Relaxed structures: ScPd2Al

In ScPd2Al, one Al atom in 8 was replaced by Si or Ga. All runs used one cell of 32 atoms, in which the atoms and the lattice relaxed.

ScPd2Al (Fm-3m), relaxed in r2SCAN+SOC:
{"group": "Fm-3m", "cell": {"a": 6.342}, "sites": [["Al", "4b", 0, 0, 0.5], ["Pd", "8c", 0.25, 0.25, 0.25], ["Sc", "4a", 0, 0, 0]]}

Si substituting for Al in ScPd2Al (Fm-3m), 1 in 8, relaxed in r2SCAN:
{"group": "Fm-3m", "cell": {"a": 12.666}, "sites": [["Al", "4a", 0, 0, 0], ["Al", "24d", 0, 0.25, 0.25], ["Pd", "32f", 0.1245, 0.1245, 0.3755], ["Pd", "32f", 0.1248, 0.1248, 0.1248], ["Sc", "8c", 0.25, 0.25, 0.25], ["Sc", "24e", 0, 0, 0.2508], ["Si", "4b", 0, 0, 0.5]]}

Si substituting for Al in ScPd2Al (Fm-3m), 1 in 8, relaxed in PBEsol:
{"group": "Fm-3m", "cell": {"a": 12.59}, "sites": [["Al", "4a", 0, 0, 0], ["Al", "24d", 0, 0.25, 0.25], ["Pd", "32f", 0.1242, 0.1242, 0.3758], ["Pd", "32f", 0.125, 0.125, 0.125], ["Sc", "8c", 0.25, 0.25, 0.25], ["Sc", "24e", 0, 0, 0.2505], ["Si", "4b", 0, 0, 0.5]]}

Si substituting for Al in ScPd2Al (Fm-3m), 1 in 8, relaxed in r2SCAN+SOC:
{"group": "Fm-3m", "cell": {"a": 12.666}, "sites": [["Al", "4a", 0, 0, 0], ["Al", "24d", 0, 0.25, 0.25], ["Pd", "32f", 0.1245, 0.1245, 0.3755], ["Pd", "32f", 0.1248, 0.1248, 0.1248], ["Sc", "8c", 0.25, 0.25, 0.25], ["Sc", "24e", 0, 0, 0.2508], ["Si", "4b", 0, 0, 0.5]]}

Ga substituting for Al in ScPd2Al (Fm-3m), 1 in 8, relaxed in r2SCAN:
{"group": "Fm-3m", "cell": {"a": 12.685}, "sites": [["Al", "4a", 0, 0, 0], ["Al", "24d", 0, 0.25, 0.25], ["Ga", "4b", 0, 0, 0.5], ["Pd", "32f", 0.1245, 0.1245, 0.1245], ["Pd", "32f", 0.1263, 0.1263, 0.3737], ["Sc", "8c", 0.25, 0.25, 0.25], ["Sc", "24e", 0, 0, 0.2512]]}

Ga substituting for Al in ScPd2Al (Fm-3m), 1 in 8, relaxed in PBEsol:
{"group": "Fm-3m", "cell": {"a": 12.607}, "sites": [["Al", "4a", 0, 0, 0], ["Al", "24d", 0, 0.25, 0.25], ["Ga", "4b", 0, 0, 0.5], ["Pd", "32f", 0.1246, 0.1246, 0.1246], ["Pd", "32f", 0.1262, 0.1262, 0.3738], ["Sc", "8c", 0.25, 0.25, 0.25], ["Sc", "24e", 0, 0, 0.2512]]}

Ga substituting for Al in ScPd2Al (Fm-3m), 1 in 8, relaxed in r2SCAN+SOC:
{"group": "Fm-3m", "cell": {"a": 12.684}, "sites": [["Al", "4a", 0, 0, 0], ["Al", "24d", 0, 0.25, 0.25], ["Ga", "4b", 0, 0, 0.5], ["Pd", "32f", 0.1245, 0.1245, 0.1245], ["Pd", "32f", 0.1263, 0.1263, 0.3737], ["Sc", "8c", 0.25, 0.25, 0.25], ["Sc", "24e", 0, 0, 0.2512]]}
